Relaxed structures: ThTeF2

A uniaxial stress strained ThTeF2 along [001]. Positive strain is tensile. Indices refer to the conventional cell of the ordered crystal (Pmmn). The atoms and the rest of the lattice relaxed, so that the only stress is the imposed one.

ThTeF2 (Pmmn), relaxed in OFR2 (VASP):
{"group": "Pmmn", "origin": 2, "cell": {"a": 4.171, "b": 5.773, "c": 6.302}, "sites": [["F", "4e", 0.25, 0.5355, 0.096], ["Te", "2b", 0.25, 0.75, 0.5792], ["Th", "2a", 0.25, 0.25, 0.8081]]}

ThTeF2 (Pmmn), -0.8% uniaxial strain along [001], relaxed in HSE06 (our DFT code):
{"group": "Pmmn", "origin": 2, "cell": {"a": 4.199, "b": 5.808, "c": 6.331}, "sites": [["F", "4e", 0.25, 0.5359, 0.0953], ["Te", "2b", 0.25, 0.75, 0.5772], ["Th", "2a", 0.25, 0.25, 0.8081]]}

ThTeF2 (Pmmn), -0.8% uniaxial strain along [001], relaxed in PBEsol (our DFT code):
{"group": "Pmmn", "origin": 2, "cell": {"a": 4.165, "b": 5.78, "c": 6.277}, "sites": [["F", "4e", 0.25, 0.5356, 0.0967], ["Te", "2b", 0.25, 0.75, 0.5789], ["Th", "2a", 0.25, 0.25, 0.8091]]}

ThTeF2 (Pmmn), -0.8% uniaxial strain along [001], relaxed in r2SCAN (our DFT code):
{"group": "Pmmn", "origin": 2, "cell": {"a": 4.217, "b": 5.856, "c": 6.302}, "sites": [["F", "4e", 0.25, 0.5373, 0.0947], ["Te", "2b", 0.25, 0.75, 0.5801], ["Th", "2a", 0.25, 0.25, 0.8094]]}

ThTeF2 (Pmmn), -0.8% uniaxial strain along [001], relaxed in OFR2 (VASP):
{"group": "Pmmn", "origin": 2, "cell": {"a": 4.178, "b": 5.794, "c": 6.251}, "sites": [["F", "4e", 0.25, 0.5362, 0.096], ["Te", "2b", 0.25, 0.75, 0.5803], ["Th", "2a", 0.25, 0.25, 0.8088]]}

ThTeF2 (Pmmn), -1.6% uniaxial strain along [001], relaxed in HSE06 (our DFT code):
{"group": "Pmmn", "origin": 2, "cell": {"a": 4.206, "b": 5.828, "c": 6.28}, "sites": [["F", "4e", 0.25, 0.5365, 0.0953], ["Te", "2b", 0.25, 0.75, 0.5781], ["Th", "2a", 0.25, 0.25, 0.8089]]}

ThTeF2 (Pmmn), -1.6% uniaxial strain along [001], relaxed in PBEsol (our DFT code):
{"group": "Pmmn", "origin": 2, "cell": {"a": 4.172, "b": 5.802, "c": 6.226}, "sites": [["F", "4e", 0.25, 0.5364, 0.0967], ["Te", "2b", 0.25, 0.75, 0.58], ["Th", "2a", 0.25, 0.25, 0.8098]]}

ThTeF2 (Pmmn), -1.6% uniaxial strain along [001], relaxed in r2SCAN (our DFT code):
{"group": "Pmmn", "origin": 2, "cell": {"a": 4.223, "b": 5.879, "c": 6.252}, "sites": [["F", "4e", 0.25, 0.538, 0.0948], ["Te", "2b", 0.25, 0.75, 0.5811], ["Th", "2a", 0.25, 0.25, 0.8102]]}

ThTeF2 (Pmmn), -1.6% uniaxial strain along [001], relaxed in OFR2 (VASP):
{"group": "Pmmn", "origin": 2, "cell": {"a": 4.184, "b": 5.816, "c": 6.201}, "sites": [["F", "4e", 0.25, 0.537, 0.096], ["Te", "2b", 0.25, 0.75, 0.5813], ["Th", "2a", 0.25, 0.25, 0.8095]]}

ThTeF2 (Pmmn), -2.4% uniaxial strain along [001], relaxed in HSE06 (our DFT code):
{"group": "Pmmn", "origin": 2, "cell": {"a": 4.213, "b": 5.849, "c": 6.229}, "sites": [["F", "4e", 0.25, 0.5372, 0.0952], ["Te", "2b", 0.25, 0.75, 0.5792], ["Th", "2a", 0.25, 0.25, 0.8096]]}

ThTeF2 (Pmmn), -2.4% uniaxial strain along [001], relaxed in PBEsol (our DFT code):
{"group": "Pmmn", "origin": 2, "cell": {"a": 4.178, "b": 5.825, "c": 6.176}, "sites": [["F", "4e", 0.25, 0.5372, 0.0967], ["Te", "2b", 0.25, 0.75, 0.5811], ["Th", "2a", 0.25, 0.25, 0.8106]]}

ThTeF2 (Pmmn), -2.4% uniaxial strain along [001], relaxed in r2SCAN (our DFT code):
{"group": "Pmmn", "origin": 2, "cell": {"a": 4.229, "b": 5.901, "c": 6.201}, "sites": [["F", "4e", 0.25, 0.5387, 0.0948], ["Te", "2b", 0.25, 0.75, 0.5821], ["Th", "2a", 0.25, 0.25, 0.811]]}

ThTeF2 (Pmmn), -2.4% uniaxial strain along [001], relaxed in OFR2 (VASP):
{"group": "Pmmn", "origin": 2, "cell": {"a": 4.19, "b": 5.839, "c": 6.151}, "sites": [["F", "4e", 0.25, 0.5377, 0.0961], ["Te", "2b", 0.25, 0.75, 0.5824], ["Th", "2a", 0.25, 0.25, 0.8103]]}

ThTeF2 (Pmmn), -2.4% uniaxial strain along [001], other dimensions held, relaxed in HSE06 (our DFT code):
{"group": "Pmmn", "origin": 2, "cell": {"a": 4.191, "b": 5.788, "c": 6.229}, "sites": [["F", "4e", 0.25, 0.5356, 0.0966], ["Te", "2b", 0.25, 0.75, 0.5795], ["Th", "2a", 0.25, 0.25, 0.8084]]}

ThTeF2 (Pmmn), -2.4% uniaxial strain along [001], other dimensions held, relaxed in PBEsol (our DFT code):
{"group": "Pmmn", "origin": 2, "cell": {"a": 4.159, "b": 5.758, "c": 6.176}, "sites": [["F", "4e", 0.25, 0.5353, 0.0981], ["Te", "2b", 0.25, 0.75, 0.5813], ["Th", "2a", 0.25, 0.25, 0.8091]]}

ThTeF2 (Pmmn), -2.4% uniaxial strain along [001], other dimensions held, relaxed in r2SCAN (our DFT code):
{"group": "Pmmn", "origin": 2, "cell": {"a": 4.211, "b": 5.835, "c": 6.201}, "sites": [["F", "4e", 0.25, 0.537, 0.0962], ["Te", "2b", 0.25, 0.75, 0.5823], ["Th", "2a", 0.25, 0.25, 0.8096]]}

ThTeF2 (Pmmn), -2.4% uniaxial strain along [001], other dimensions held, relaxed in OFR2 (VASP):
{"group": "Pmmn", "origin": 2, "cell": {"a": 4.171, "b": 5.773, "c": 6.151}, "sites": [["F", "4e", 0.25, 0.5359, 0.0975], ["Te", "2b", 0.25, 0.75, 0.5826], ["Th", "2a", 0.25, 0.25, 0.8089]]}
